Relaxed structures: TaPO5

In TaPO5, a fraction x of the P atoms was replaced by As. Every composition used one cell of 14 atoms with 2 of these sites, and the atoms and the lattice relaxed.

TaPO5 (C2/c), relaxed in PBE (SIESTA):
{"group": "C2/c", "cell": {"a": 7.476, "b": 7.534, "c": 7.464, "beta": 119.34}, "sites": [["O", "4e", 0, 0.0693, 0.25], ["O", "8f", 0.0069, 0.2545, 0.5809], ["O", "8f", 0.192, 0.4942, 0.8507], ["P", "4e", 0, 0.3729, 0.75], ["Ta", "4a", 0, 0, 0]]}

Ta2AsPO10 (C2), relaxed in PBEsol (VASP):
{"group": "C2", "cell": {"a": 7.573, "b": 7.553, "c": 7.479, "beta": 119.36}, "sites": [["As", "2a", 0, 0.6223, 0], ["O", "2a", 0, 0.0685, 0], ["O", "2b", 0, 0.9427, 0.5], ["O", "4c", 0.0035, 0.2576, 0.3323], ["O", "4c", 0.008, 0.7487, 0.1929], ["O", "4c", 0.1888, 0.4941, 0.5969], ["O", "4c", 0.2059, 0.4904, 0.0995], ["P", "2b", 0, 0.3759, 0.5], ["Ta", "4c", 0.0078, 0.0045, 0.2542]]}

Ta2AsPO10 (C2), relaxed in PBE (SIESTA):
{"group": "C2", "cell": {"a": 7.62, "b": 7.606, "c": 7.521, "beta": 119.36}, "sites": [["As", "2a", 0, 0.623, 0], ["O", "2a", 0, 0.0669, 0], ["O", "2b", 0, 0.9435, 0.5], ["O", "4c", 0.0036, 0.2584, 0.3299], ["O", "4c", 0.0081, 0.7479, 0.1972], ["O", "4c", 0.1887, 0.4969, 0.5972], ["O", "4c", 0.2054, 0.4874, 0.0992], ["P", "2b", 0, 0.3761, 0.5], ["Ta", "4c", 0.0081, 0.0047, 0.2545]]}

TaAsO5 (C2/c), relaxed in PBEsol (VASP):
{"group": "C2/c", "cell": {"a": 7.703, "b": 7.661, "c": 7.531, "beta": 119.31}, "sites": [["As", "4e", 0, 0.3782, 0.25], ["O", "4e", 0, 0.056, 0.75], ["O", "8f", 0.0071, 0.2533, 0.4419], ["O", "8f", 0.2025, 0.4911, 0.8484], ["Ta", "4a", 0, 0, 0]]}

TaAsO5 (C2/c), relaxed in PBE (SIESTA):
{"group": "C2/c", "cell": {"a": 7.747, "b": 7.741, "c": 7.579, "beta": 119.22}, "sites": [["As", "4e", 0, 0.3769, 0.75], ["O", "4e", 0, 0.0539, 0.25], ["O", "8f", 0.0067, 0.2535, 0.9456], ["O", "8f", 0.202, 0.4889, 0.3486], ["Ta", "4a", 0, 0, 0]]}
